Relaxed structures: InCrBF6

In InCrBF6, one Cr atom in 4 was replaced by Al, Cu or Au. All runs used one cell of 36 atoms, in which the atoms and the lattice relaxed.

InCrBF6 (P1), spin-polarized, relaxed in PBEsol:
36
Lattice="5.8268 0.7051 -5.6725 6.3433 -5.6643 0.0621 -7.1054 -4.2991 -5.8574" pbc="T T T"
F 3.16 -7.954 -10.026
F -1.237 -4.738 -9.661
F 3.582 -4.903 -9.599
F 1.322 -7.095 -8.967
F 6.14 -7.26 -8.905
B 2.52 -7.748 -8.829
B 0.996 -2.249 -8.83
F 2.313 -9.024 -8.167
F 0.788 -3.524 -8.167
Cr -0.321 -5.203 -8.074
F 5.607 -3.689 -8.105
F -1.434 -6.887 -7.966
Cr 4.498 -5.368 -8.012
F 3.385 -7.053 -7.904
F 1.86 -1.553 -7.905
F 0.626 -5.638 -6.486
F -4.193 -5.473 -6.547
F 5.444 -5.803 -6.424
F 3.92 -0.304 -6.424
In -0.733 -9.91 -5.844
In 2.561 -4.576 -5.783
In -2.258 -4.411 -5.845
In 7.38 -4.741 -5.721
F -4.192 -3.16 -4.354
F 0.627 -3.325 -4.292
F 5.446 -3.49 -4.231
F 2.574 -5.774 -3.865
F 7.393 -5.939 -3.803
F 3.608 -2.63 -3.171
F -1.211 -2.465 -3.233
B -0.012 -3.119 -3.095
B 4.807 -3.284 -3.034
F 4.599 -4.559 -2.371
Cr 3.49 -6.238 -2.278
Cr 1.966 -0.739 -2.278
F 0.852 -2.423 -2.171

InCrBF6 (P1), spin-polarized, relaxed in r2SCAN+rVV10:
36
Lattice="5.7831 0.8029 -5.5013 6.1242 -5.2878 0.0308 -7.147 -4.3655 -5.7148" pbc="T T T"
F 2.974 -7.486 -9.841
F -1.476 -4.623 -9.351
F 3.288 -4.653 -9.289
F 1.071 -6.826 -8.77
F 5.835 -6.856 -8.709
B 2.297 -7.439 -8.646
B 0.936 -2.181 -8.616
F 2.118 -8.771 -8.151
F 0.757 -3.513 -8.12
Cr -0.453 -5.118 -7.82
Cr 4.311 -5.148 -7.759
F -1.67 -6.772 -7.706
F 3.094 -6.802 -7.645
F 1.733 -1.544 -7.614
F -4.193 -5.498 -6.312
F 0.57 -5.528 -6.251
F 5.334 -5.558 -6.19
F 3.973 -0.3 -6.16
In -1.022 -9.549 -5.699
In -2.382 -4.291 -5.668
In 2.381 -4.321 -5.607
In 7.145 -4.351 -5.546
F -4.169 -3.031 -4.309
F 0.594 -3.061 -4.248
F 5.358 -3.091 -4.187
F 2.268 -5.486 -3.727
F 7.032 -5.515 -3.666
F -1.309 -2.401 -3.178
B -0.083 -3.014 -3.054
F 3.454 -2.431 -3.117
B 4.68 -3.043 -2.992
F -0.262 -4.346 -2.558
F 4.501 -4.376 -2.497
Cr 3.291 -5.98 -2.197
Cr 1.93 -0.722 -2.167
F 0.714 -2.376 -2.052

Cu substituting for Cr in InCrBF6 (P1), 1 in 4, spin-polarized, relaxed in r2SCAN:
36
Lattice="5.8228 0.9278 -5.4409 6.092 -5.1442 0.1002 -7.3806 -4.4758 -5.7503" pbc="T T T"
F 2.668 -7.44 -9.696
F -1.531 -4.55 -9.303
F 2.936 -4.521 -8.889
F 0.818 -6.828 -8.518
B 2.068 -7.435 -8.445
F 5.785 -6.381 -8.379
B 0.748 -2.092 -8.423
F 1.877 -8.824 -8.042
F -1.902 -6.76 -7.741
Cr -0.663 -5.066 -7.706
F 0.369 -3.289 -7.693
F 1.835 -1.56 -7.648
F 2.875 -6.892 -7.468
Cu 3.981 -4.759 -7.364
F -4.582 -5.727 -6.324
F 4.091 -0.223 -6.222
F 0.312 -5.482 -6.089
F 5.19 -5.052 -5.981
In -1.281 -9.442 -5.661
In 2.149 -4.424 -5.61
In 7.146 -4.193 -5.59
In -2.746 -4.646 -5.48
F 0.663 -2.933 -4.476
F -4.627 -3.376 -4.24
F 5.509 -2.904 -4.196
F 2.248 -5.47 -3.743
F 7.12 -5.311 -3.696
F -1.254 -2.209 -3.447
B -0.093 -2.956 -3.292
F 3.529 -2.293 -3.242
B 4.748 -2.911 -3.05
F -0.37 -4.263 -2.939
F 4.524 -4.259 -2.615
Cr 3.313 -5.907 -2.212
F 0.706 -2.392 -2.232
Cr 1.913 -0.749 -2.21

Cu substituting for Cr in InCrBF6 (P1), 1 in 4, spin-polarized, relaxed in PBEsol:
36
Lattice="5.7786 0.8743 -5.3182 6.1876 -5.4352 0.1497 -7.3888 -4.5461 -5.7454" pbc="T T T"
F 2.636 -7.734 -9.678
F -1.542 -4.853 -9.176
F 3.126 -4.759 -9.034
F 0.824 -6.913 -8.568
B 2.03 -7.616 -8.438
B 0.873 -2.364 -8.383
F 5.909 -7.083 -8.308
F 1.736 -8.968 -7.955
F 0.595 -3.671 -7.792
F -1.799 -7.086 -7.606
Cr -0.607 -5.351 -7.627
F 2.858 -7.095 -7.464
F 1.828 -1.756 -7.48
Cu 3.97 -5.102 -7.4
F -4.565 -5.609 -6.364
F 0.333 -5.762 -6.05
F 3.923 -0.266 -5.961
F 5.105 -5.489 -5.945
In -2.609 -4.732 -5.656
In -1.197 -9.848 -5.558
In 7.036 -4.647 -5.62
In 2.261 -4.598 -5.482
F -4.312 -3.42 -4.31
F 0.497 -3.033 -4.266
F 5.477 -3.305 -4.038
F 7.14 -5.627 -3.652
F 2.388 -5.851 -3.616
F -1.29 -2.058 -3.232
B -0.157 -2.883 -3.057
F 3.578 -2.527 -3.026
B 4.767 -3.193 -2.858
F -0.496 -4.096 -2.487
F 4.51 -4.508 -2.307
Cr 1.881 -0.634 -2.221
Cr 3.362 -6.256 -2.067
F 0.746 -2.26 -2.092
